Relaxed structures: Ga2ScN3

One point defect at a time was put into Ga2ScN3: Ga vacancy (site 1 of 2); F interstitial. The perfect cell has 48 atoms. Its lattice was held, and the atoms relaxed.

A neutral Ga vacancy (site 1 of 2) in Ga2ScN3 (P63mc), 48-atom cell, spin-polarized, relaxed in PBE:
{"group": "P3m1", "cell": {"a": 6.633, "c": 16.015}, "sites": [["Ga", "1a", 0, 0, 0.5009], ["Ga", "1b", "1/3", "2/3", 0.0019], ["Ga", "1b", "1/3", "2/3", 0.6634], ["Ga", "3d", 0.0059, 0.503, 0.1658], ["Ga", "3d", 0.3325, 0.1662, 0.6632], ["Ga", "3d", 0.3325, 0.1663, 0.0017], ["Ga", "3d", 0.5003, 0.0006, 0.5035], ["N", "1a", 0, 0, 0.2993], ["N", "1a", 0, 0, 0.6263], ["N", "1a", 0, 0, 0.9654], ["N", "1b", "1/3", "2/3", 0.1258], ["N", "1b", "1/3", "2/3", 0.4663], ["N", "1b", "1/3", "2/3", 0.7861], ["N", "3d", 0.0016, 0.5008, 0.963], ["N", "3d", 0.0033, 0.5016, 0.2866], ["N", "3d", 0.3321, 0.1661, 0.7862], ["N", "3d", 0.3353, 0.1677, 0.4655], ["N", "3d", 0.3724, 0.1862, 0.1224], ["N", "3d", 0.5, 0, 0.6276], ["Sc", "1a", 0, 0, 0.8307], ["Sc", "1b", "1/3", "2/3", 0.3327], ["Sc", "3d", 0, 0.5, 0.8294], ["Sc", "3d", 0.3348, 0.1674, 0.3309]]}

A neutral F interstitial in Ga2ScN3 (P63mc), 48-atom cell, spin-polarized, relaxed in PBE:
{"group": "P3m1", "cell": {"a": 6.633, "c": 16.015}, "sites": [["F", "1c", "2/3", "1/3", 0.8839], ["Ga", "1a", 0, 0, 0.1655], ["Ga", "1a", 0, 0, 0.4999], ["Ga", "1b", "1/3", "2/3", 0.0086], ["Ga", "1b", "1/3", "2/3", 0.6658], ["Ga", "3d", 0.0015, 0.5008, 0.5017], ["Ga", "3d", 0.3315, 0.1658, 0.6608], ["Ga", "3d", 0.334, 0.167, 0.0051], ["Ga", "3d", 0.5006, 0.0013, 0.1655], ["N", "1a", 0, 0, 0.2876], ["N", "1a", 0, 0, 0.6219], ["N", "1a", 0, 0, 0.9658], ["N", "1b", "1/3", "2/3", 0.1333], ["N", "1b", "1/3", "2/3", 0.4626], ["N", "1b", "1/3", "2/3", 0.7877], ["N", "3d", 0.0016, 0.5008, 0.6246], ["N", "3d", 0.0111, 0.5056, 0.9719], ["N", "3d", 0.3249, 0.1625, 0.7806], ["N", "3d", 0.3329, 0.1664, 0.1293], ["N", "3d", 0.3343, 0.1671, 0.4637], ["N", "3d", 0.5006, 0.0013, 0.2876], ["Sc", "1a", 0, 0, 0.829], ["Sc", "1b", "1/3", "2/3", 0.3293], ["Sc", "3d", 0.3334, 0.1667, 0.3307], ["Sc", "3d", 0.5042, 0.0083, 0.8308]]}
